Crystal record: Cu2CoIrS4 (Pm)

Cu2CoIrS4 was built from CuIrS2 (P21/m) by replacing 50% of the Ir by Co in an ordered pattern.

We optimised the atoms and lattice with plane-wave r2SCAN in VASP, keeping the symmetry. We then ran the hybrid HSE06 (Quantum ESPRESSO) on the result. For comparison we relaxed it with PBEsol (VASP).

Computing times, on virtual CPUs of a shared Intel Xeon server
Method | k-points | One run
r2SCAN (VASP) | 4×7×4 | not given
r2SCAN (GPAW) | 4×7×4 | 3.4 min on 6 CPUs
PBEsol (VASP) | 4×7×4 | not given
MS2 (GPAW) | 4×7×4 | 5.8 min on 2 CPUs
TASK (GPAW) | 4×7×4 | 3.3 min on 2 CPUs
N12-SX (VASP) | 2×4×2 | not given
HSE06 (Quantum ESPRESSO) | 2×4×2 | not given
One run is the wall time to compute the 8-atom cell from scratch, at fixed geometry with those k-points, plus any analysis of its bands, orbitals and charges, which differs between methods.

The HSE06 k-mesh misses a band edge, which was reached by a step of 0.29 eV along the r2SCAN bands. The properties listed below are for a state with no moment on Co. Spin-orbit coupling is left out of the properties listed below, though the crystal holds Ir. The formation energy's elemental references include the S8 molecule.

The crystal is monoclinic (Pm). Its primitive cell in JSON:
{"lattice_angstrom": [[6.0151, 0.0, -0.0082], [0.0, 3.4784, 0.0], [-2.006, 0.0, 6.5928]], "species": ["S", "S", "S", "S", "Cu", "Cu", "Co", "Ir"], "fractional": [[0.1255, 0.75, 0.6804], [0.8545, 0.25, 0.3203], [0.3603, 0.75, 0.3238], [0.6592, 0.25, 0.6725], [0.1904, 0.75, 0.0032], [0.807, 0.25, 0.9977], [0.7514, 0.75, 0.4931], [0.2516, 0.25, 0.509]]}

At 0 K, PBEsol finds no imaginary vibration at the zone centre. Its r2SCAN energy of mixing from CuIrS2 and CuCoS2 in the P21/m structure is +10 meV/atom.

Method | Band gap (eV) | Formation energy (eV/atom) | Volume per atom (Å³) | Bulk modulus (GPa)
r2SCAN | 0.73 | −0.388 | 17.24 | 111
HSE06 | 1.43 | n/a | n/a | n/a
PBEsol | 0.40 | −0.322 | 16.77 | 118

In r2SCAN the gap is indirect; the valence edge is mainly Ir d and S p; the conduction edge is mainly Co d.